Relaxed structures: VO2

Films of VO2 were cut with (100), (110) or (101) faces. Each has the bulk's composition, and bare surfaces. The in-plane lattice was held at the bulk's, and all atoms relaxed.

VO2 (I4/m), spin-polarized, relaxed in r2SCAN:
{"group": "I4/m", "cell": {"a": 10.027, "c": 2.839}, "sites": [["O", "8h", 0.0441, 0.3387, 0.5], ["O", "8h", 0.1565, 0.7967, 0], ["V", "8h", 0.1375, 0.6778, 0.5]]}

The (100) surface of VO2 (I4/m), 15.0 Å film, spin-polarized, relaxed in r2SCAN:
36
Lattice="2.8393 0 0 0 10.0259 0 0 0 27.1168" pbc="T T F"
O 1.42 3.229 6.362
V 0 3.324 7.43
O 0 5.253 7.584
O 0 7.699 7.75
O 0 1.435 8.015
V 1.42 6.459 8.037
O 1.42 3.312 8.846
V 1.42 1.49 9.26
O 1.42 9.557 9.421
O 1.42 6.876 9.725
V 0 8.335 9.667
O 0 1.611 10.606
O 0 8.433 11.507
V 0 1.773 12.435
O 1.42 2.966 12.618
O 1.42 0.441 12.683
V 1.42 8.644 12.838
O 1.42 6.586 13.085
O 0 8.453 14.032
V 0 6.395 14.279
O 0 4.572 14.433
O 0 2.047 14.499
V 1.42 3.239 14.681
O 1.42 6.605 15.61
O 1.42 3.402 16.511
V 1.42 6.704 17.45
O 0 8.163 17.392
O 0 5.481 17.696
V 0 3.523 17.857
O 0 1.701 18.27
O 1.42 3.578 19.102
V 0 8.58 19.08
O 1.42 7.34 19.367
O 1.42 9.786 19.533
V 1.42 1.689 19.687
O 0 1.784 20.755

The (100) surface of VO2 (I4/m), 15.0 Å film, spin-polarized, relaxed in PBEsol:
36
Lattice="2.8097 0 0 0 9.9894 0 0 0 27.1168" pbc="T T F"
O 1.405 3.224 6.384
V 0 3.312 7.459
O 0 5.243 7.603
O 0 7.704 7.738
O 0 1.435 8.013
V 1.405 6.463 8.032
O 1.405 3.31 8.894
V 1.405 1.505 9.28
O 1.405 9.532 9.438
O 1.405 6.871 9.74
V 0 8.3 9.683
O 0 1.609 10.63
O 0 8.412 11.513
V 0 1.76 12.46
O 1.405 2.984 12.628
O 1.405 0.433 12.697
V 1.405 8.597 12.843
O 1.405 6.568 13.054
O 0 8.416 14.063
V 0 6.387 14.274
O 0 4.562 14.42
O 0 2.011 14.489
V 1.405 3.235 14.657
O 1.405 6.572 15.604
O 1.405 3.386 16.487
V 1.405 6.684 17.434
O 0 8.113 17.377
O 0 5.453 17.679
V 0 3.49 17.837
O 0 1.685 18.223
O 1.405 3.559 19.103
V 0 8.521 19.085
O 1.405 7.28 19.378
O 1.405 9.741 19.514
V 1.405 1.683 19.658
O 0 1.77 20.733

The (110) surface of VO2 (I4/m), 14.1 Å film, spin-polarized, relaxed in r2SCAN:
24
Lattice="7.2301 -0.0095 0 -0.5538 2.7848 0 0 0 26.5096" pbc="T T F"
O 4.093 2.262 6.555
V 3.889 0.773 7.543
O 2.394 1.924 8.185
O 0.332 0.066 8.729
O 4.965 0.987 8.903
V 1.059 1.658 9.42
V 5.496 2.541 10.061
O 2.124 0.422 10.504
O 6.726 1.338 10.766
O 4.079 2.259 11.188
V 3.244 0.645 11.945
O 2.231 1.891 12.901
O 4.445 0.884 13.608
V 3.432 2.13 14.564
O 2.597 0.517 15.322
O -0.05 1.438 15.743
O 4.553 2.353 16.005
V 1.18 0.235 16.449
V 5.617 1.117 17.09
O 1.711 1.788 17.607
O 6.344 2.709 17.781
O 4.282 0.852 18.324
V 2.787 2.002 18.966
O 2.583 0.514 19.955

The (110) surface of VO2 (I4/m), 14.1 Å film, spin-polarized, relaxed in PBEsol:
24
Lattice="7.2019 0 0 -0.5481 2.7557 0 0 0 26.5096" pbc="T T F"
O 4.094 2.247 6.549
V 3.882 0.772 7.545
O 2.406 1.911 8.203
O 0.342 0.068 8.727
O 4.969 0.988 8.909
V 1.068 1.645 9.434
V 5.489 2.524 10.053
O 2.134 0.424 10.517
O 6.73 1.339 10.769
O 4.095 2.247 11.198
V 3.255 0.647 11.952
O 2.22 1.874 12.909
O 4.434 0.882 13.601
V 3.399 2.108 14.558
O 2.559 0.509 15.311
O -0.076 1.417 15.741
O 4.52 2.331 15.993
V 1.165 0.232 16.457
V 5.586 1.111 17.076
O 1.685 1.768 17.601
O 6.312 2.688 17.782
O 4.248 0.845 18.306
V 2.772 1.984 18.964
O 2.56 0.509 19.961

The (101) surface of VO2 (I4/m), 8.1 Å film, spin-polarized, relaxed in r2SCAN:
36
Lattice="7.2301 -0.0018 0 -0.2769 7.2248 0 0 0 20.2644" pbc="T T F"
O 4.973 2.438 6.272
O 7.035 4.104 6.314
O 2.915 7.148 6.266
V 3.787 1.393 6.871
O 4.24 5.082 7.222
O 2.357 2.388 7.318
V 0.922 3.511 7.402
V 5.394 3.932 7.519
V 2.934 6.295 8.082
O 1.561 4.874 8.288
O 4.372 0.727 8.355
O 7.065 2.786 8.476
O 6.147 5.028 9.037
O 2.06 0.285 9.148
O 4.359 3.258 9.105
V 3.053 1.94 9.414
V 0.419 4.216 9.919
O 3.525 5.809 9.93
O 1.777 3.004 10.335
V 4.883 4.597 10.345
V 2.249 6.872 10.85
O 3.519 1.303 11.116
O 6.385 3.783 11.227
O 0.943 5.554 11.16
O 5.467 6.024 11.788
O 1.207 0.86 11.909
O 3.741 3.938 11.976
V 2.368 2.517 12.182
V -0.092 4.881 12.745
V 4.381 5.302 12.863
O 2.945 6.424 12.946
O 1.062 3.731 13.043
V 1.792 0.194 13.393
O 2.387 1.664 13.999
O 5.497 4.706 13.95
O 0.329 6.374 13.993

The (101) surface of VO2 (I4/m), 8.1 Å film, spin-polarized, relaxed in PBEsol:
36
Lattice="7.2019 0 0 -0.274 7.1967 0 0 0 20.2644" pbc="T T F"
O 4.938 2.484 6.345
O 6.949 4.178 6.368
O 2.83 7.13 6.355
V 3.745 1.418 6.932
O 4.188 5.108 7.332
O 2.333 2.417 7.411
V 0.91 3.562 7.427
V 5.406 3.921 7.579
V 2.971 6.251 8.091
O 1.564 4.939 8.331
O 4.352 0.709 8.409
O 6.988 2.829 8.506
O 4.344 3.241 9.132
O 6.106 5.052 9.062
O 2.048 0.289 9.169
V 3.041 1.929 9.431
V 0.416 4.221 9.89
O 3.513 5.792 9.959
O 1.771 2.987 10.306
V 4.868 4.558 10.374
V 2.242 6.85 10.834
O 3.509 1.293 11.095
O 0.94 5.538 11.132
O 6.38 3.728 11.202
O 5.498 5.951 11.758
O 1.206 0.874 11.856
O 3.719 3.84 11.933
V 2.312 2.529 12.173
V -0.122 4.858 12.685
V 4.374 5.218 12.837
O 1.096 3.672 12.932
O 2.951 6.363 12.853
V 1.813 0.165 13.332
O 2.454 1.65 13.91
O 5.537 4.602 13.896
O 0.346 6.296 13.92
